Relaxed structures: MgCdZn5O7

In MgCdZn5O7, every O atom was replaced by S, Se or Te. Each began in the structure of MgCdZn5O7, and the atoms and the lattice relaxed within its symmetry.

MgCdZn5O7 (R3m), relaxed in PBEsol+U (VASP):
{"group": "R3m", "cell": {"a": 3.174, "c": 55.443}, "sites": [["Cd", "3a", 0, 0, 0.8545], ["Mg", "3a", 0, 0, 0.5765], ["O", "3a", 0, 0, 0.1032], ["O", "3a", 0, 0, 0.2552], ["O", "3a", 0, 0, 0.3912], ["O", "3a", 0, 0, 0.5413], ["O", "3a", 0, 0, 0.6792], ["O", "3a", 0, 0, 0.8149], ["O", "3a", 0, 0, 0.9672], ["Zn", "3a", 0, 0, 0.0014], ["Zn", "3a", 0, 0, 0.1374], ["Zn", "3a", 0, 0, 0.2893], ["Zn", "3a", 0, 0, 0.4254], ["Zn", "3a", 0, 0, 0.7134]]}

MgCdZn5O7 (R3m), relaxed in r2SCAN+D3(BJ) (our DFT code):
{"group": "R3m", "cell": {"a": 3.244, "c": 56.401}, "sites": [["Cd", "3a", 0, 0, 0.1441], ["Mg", "3a", 0, 0, 0.4246], ["O", "3a", 0, 0, 0.034], ["O", "3a", 0, 0, 0.1829], ["O", "3a", 0, 0, 0.3213], ["O", "3a", 0, 0, 0.459], ["O", "3a", 0, 0, 0.6085], ["O", "3a", 0, 0, 0.747], ["O", "3a", 0, 0, 0.8957], ["Zn", "3a", 0, 0, 0.2866], ["Zn", "3a", 0, 0, 0.5738], ["Zn", "3a", 0, 0, 0.7123], ["Zn", "3a", 0, 0, 0.861], ["Zn", "3a", 0, 0, 0.9993]]}

MgCdZn5O7 (R3m), relaxed in LDA (SIESTA):
{"group": "R3m", "cell": {"a": 3.217, "c": 55.794}, "sites": [["Cd", "3a", 0, 0, 0.8554], ["Mg", "3a", 0, 0, 0.5754], ["O", "3a", 0, 0, 0.1041], ["O", "3a", 0, 0, 0.2534], ["O", "3a", 0, 0, 0.3915], ["O", "3a", 0, 0, 0.5405], ["O", "3a", 0, 0, 0.6789], ["O", "3a", 0, 0, 0.8166], ["O", "3a", 0, 0, 0.9663], ["Zn", "3a", 0, 0, 0.001], ["Zn", "3a", 0, 0, 0.1389], ["Zn", "3a", 0, 0, 0.2881], ["Zn", "3a", 0, 0, 0.4262], ["Zn", "3a", 0, 0, 0.7136]]}

MgCdZn5S7 (R3m), relaxed in PBEsol (our DFT code):
{"group": "R3m", "cell": {"a": 3.852, "c": 66.668}, "sites": [["Cd", "3a", 0, 0, 0.8546], ["Mg", "3a", 0, 0, 0.574], ["S", "3a", 0, 0, 0.1044], ["S", "3a", 0, 0, 0.2542], ["S", "3a", 0, 0, 0.3919], ["S", "3a", 0, 0, 0.5374], ["S", "3a", 0, 0, 0.6793], ["S", "3a", 0, 0, 0.8171], ["S", "3a", 0, 0, 0.9667], ["Zn", "3a", 0, 0, 0.0015], ["Zn", "3a", 0, 0, 0.1392], ["Zn", "3a", 0, 0, 0.2889], ["Zn", "3a", 0, 0, 0.4267], ["Zn", "3a", 0, 0, 0.7141]]}

MgCdZn5S7 (R3m), relaxed in r2SCAN (our DFT code):
{"group": "R3m", "cell": {"a": 3.875, "c": 67.05}, "sites": [["Cd", "3a", 0, 0, 0.8548], ["Mg", "3a", 0, 0, 0.5742], ["S", "3a", 0, 0, 0.1045], ["S", "3a", 0, 0, 0.254], ["S", "3a", 0, 0, 0.3918], ["S", "3a", 0, 0, 0.5378], ["S", "3a", 0, 0, 0.6792], ["S", "3a", 0, 0, 0.8171], ["S", "3a", 0, 0, 0.9666], ["Zn", "3a", 0, 0, 0.0014], ["Zn", "3a", 0, 0, 0.1392], ["Zn", "3a", 0, 0, 0.2888], ["Zn", "3a", 0, 0, 0.4266], ["Zn", "3a", 0, 0, 0.714]]}

MgCdZn5S7 (R3m), relaxed in r2SCAN+D3(BJ) (our DFT code):
{"group": "R3m", "cell": {"a": 3.854, "c": 66.735}, "sites": [["Cd", "3a", 0, 0, 0.1453], ["Mg", "3a", 0, 0, 0.4258], ["S", "3a", 0, 0, 0.0333], ["S", "3a", 0, 0, 0.1829], ["S", "3a", 0, 0, 0.3208], ["S", "3a", 0, 0, 0.4622], ["S", "3a", 0, 0, 0.6082], ["S", "3a", 0, 0, 0.746], ["S", "3a", 0, 0, 0.8956], ["Zn", "3a", 0, 0, 0.286], ["Zn", "3a", 0, 0, 0.5734], ["Zn", "3a", 0, 0, 0.7112], ["Zn", "3a", 0, 0, 0.8608], ["Zn", "3a", 0, 0, 0.9986]]}

MgCdZn5Se7 (R3m), relaxed in PBEsol (our DFT code):
{"group": "R3m", "cell": {"a": 4.047, "c": 69.987}, "sites": [["Cd", "3a", 0, 0, 0.8547], ["Mg", "3a", 0, 0, 0.5737], ["Se", "3a", 0, 0, 0.1046], ["Se", "3a", 0, 0, 0.254], ["Se", "3a", 0, 0, 0.392], ["Se", "3a", 0, 0, 0.5371], ["Se", "3a", 0, 0, 0.6793], ["Se", "3a", 0, 0, 0.8173], ["Se", "3a", 0, 0, 0.9666], ["Zn", "3a", 0, 0, 0.0015], ["Zn", "3a", 0, 0, 0.1395], ["Zn", "3a", 0, 0, 0.2888], ["Zn", "3a", 0, 0, 0.4268], ["Zn", "3a", 0, 0, 0.7141]]}

MgCdZn5Se7 (R3m), relaxed in PBEsol+U (VASP):
{"group": "R3m", "cell": {"a": 4.015, "c": 69.55}, "sites": [["Cd", "3a", 0, 0, 0.8542], ["Mg", "3a", 0, 0, 0.5741], ["Se", "3a", 0, 0, 0.1042], ["Se", "3a", 0, 0, 0.2548], ["Se", "3a", 0, 0, 0.3918], ["Se", "3a", 0, 0, 0.5372], ["Se", "3a", 0, 0, 0.6795], ["Se", "3a", 0, 0, 0.8165], ["Se", "3a", 0, 0, 0.9671], ["Zn", "3a", 0, 0, 0.0017], ["Zn", "3a", 0, 0, 0.1389], ["Zn", "3a", 0, 0, 0.2894], ["Zn", "3a", 0, 0, 0.4265], ["Zn", "3a", 0, 0, 0.7141]]}

MgCdZn5Se7 (R3m), relaxed in r2SCAN+D3(BJ) (our DFT code):
{"group": "R3m", "cell": {"a": 4.047, "c": 69.992}, "sites": [["Cd", "3a", 0, 0, 0.8548], ["Mg", "3a", 0, 0, 0.5739], ["Se", "3a", 0, 0, 0.1046], ["Se", "3a", 0, 0, 0.2538], ["Se", "3a", 0, 0, 0.3919], ["Se", "3a", 0, 0, 0.5375], ["Se", "3a", 0, 0, 0.6792], ["Se", "3a", 0, 0, 0.8173], ["Se", "3a", 0, 0, 0.9665], ["Zn", "3a", 0, 0, 0.0014], ["Zn", "3a", 0, 0, 0.1395], ["Zn", "3a", 0, 0, 0.2887], ["Zn", "3a", 0, 0, 0.4268], ["Zn", "3a", 0, 0, 0.7141]]}

MgCdZn5Se7 (R3m), relaxed in LDA (SIESTA):
{"group": "R3m", "cell": {"a": 4.009, "c": 69.088}, "sites": [["Cd", "3a", 0, 0, 0.8545], ["Mg", "3a", 0, 0, 0.5737], ["Se", "3a", 0, 0, 0.1045], ["Se", "3a", 0, 0, 0.2541], ["Se", "3a", 0, 0, 0.3919], ["Se", "3a", 0, 0, 0.5368], ["Se", "3a", 0, 0, 0.6794], ["Se", "3a", 0, 0, 0.817], ["Se", "3a", 0, 0, 0.9668], ["Zn", "3a", 0, 0, 0.0017], ["Zn", "3a", 0, 0, 0.1395], ["Zn", "3a", 0, 0, 0.289], ["Zn", "3a", 0, 0, 0.4269], ["Zn", "3a", 0, 0, 0.7143]]}

MgCdZn5Te7 (R3m), relaxed in HSE06 (our DFT code):
{"group": "R3m", "cell": {"a": 4.41, "c": 76.116}, "sites": [["Cd", "3a", 0, 0, 0.855], ["Mg", "3a", 0, 0, 0.5732], ["Te", "3a", 0, 0, 0.105], ["Te", "3a", 0, 0, 0.2535], ["Te", "3a", 0, 0, 0.3921], ["Te", "3a", 0, 0, 0.5366], ["Te", "3a", 0, 0, 0.6792], ["Te", "3a", 0, 0, 0.8179], ["Te", "3a", 0, 0, 0.9663], ["Zn", "3a", 0, 0, 0.0013], ["Zn", "3a", 0, 0, 0.14], ["Zn", "3a", 0, 0, 0.2885], ["Zn", "3a", 0, 0, 0.4271], ["Zn", "3a", 0, 0, 0.7142]]}

MgCdZn5Te7 (R3m), relaxed in PBEsol (our DFT code):
{"group": "R3m", "cell": {"a": 4.358, "c": 75.322}, "sites": [["Cd", "3a", 0, 0, 0.8545], ["Mg", "3a", 0, 0, 0.5732], ["Te", "3a", 0, 0, 0.1048], ["Te", "3a", 0, 0, 0.254], ["Te", "3a", 0, 0, 0.3921], ["Te", "3a", 0, 0, 0.5363], ["Te", "3a", 0, 0, 0.6794], ["Te", "3a", 0, 0, 0.8175], ["Te", "3a", 0, 0, 0.9667], ["Zn", "3a", 0, 0, 0.0016], ["Zn", "3a", 0, 0, 0.1397], ["Zn", "3a", 0, 0, 0.2889], ["Zn", "3a", 0, 0, 0.427], ["Zn", "3a", 0, 0, 0.7143]]}

MgCdZn5Te7 (R3m), relaxed in r2SCAN (our DFT code):
{"group": "R3m", "cell": {"a": 4.393, "c": 75.878}, "sites": [["Cd", "3a", 0, 0, 0.8547], ["Mg", "3a", 0, 0, 0.5734], ["Te", "3a", 0, 0, 0.1048], ["Te", "3a", 0, 0, 0.2538], ["Te", "3a", 0, 0, 0.3921], ["Te", "3a", 0, 0, 0.5366], ["Te", "3a", 0, 0, 0.6793], ["Te", "3a", 0, 0, 0.8176], ["Te", "3a", 0, 0, 0.9666], ["Zn", "3a", 0, 0, 0.0014], ["Zn", "3a", 0, 0, 0.1397], ["Zn", "3a", 0, 0, 0.2887], ["Zn", "3a", 0, 0, 0.427], ["Zn", "3a", 0, 0, 0.7142]]}

MgCdZn5Te7 (R3m), relaxed in r2SCAN+D3(BJ) (our DFT code):
{"group": "R3m", "cell": {"a": 4.365, "c": 75.441}, "sites": [["Cd", "3a", 0, 0, 0.1454], ["Mg", "3a", 0, 0, 0.4266], ["Te", "3a", 0, 0, 0.0334], ["Te", "3a", 0, 0, 0.1825], ["Te", "3a", 0, 0, 0.3207], ["Te", "3a", 0, 0, 0.4633], ["Te", "3a", 0, 0, 0.6079], ["Te", "3a", 0, 0, 0.7461], ["Te", "3a", 0, 0, 0.8952], ["Zn", "3a", 0, 0, 0.2858], ["Zn", "3a", 0, 0, 0.573], ["Zn", "3a", 0, 0, 0.7112], ["Zn", "3a", 0, 0, 0.8603], ["Zn", "3a", 0, 0, 0.9985]]}
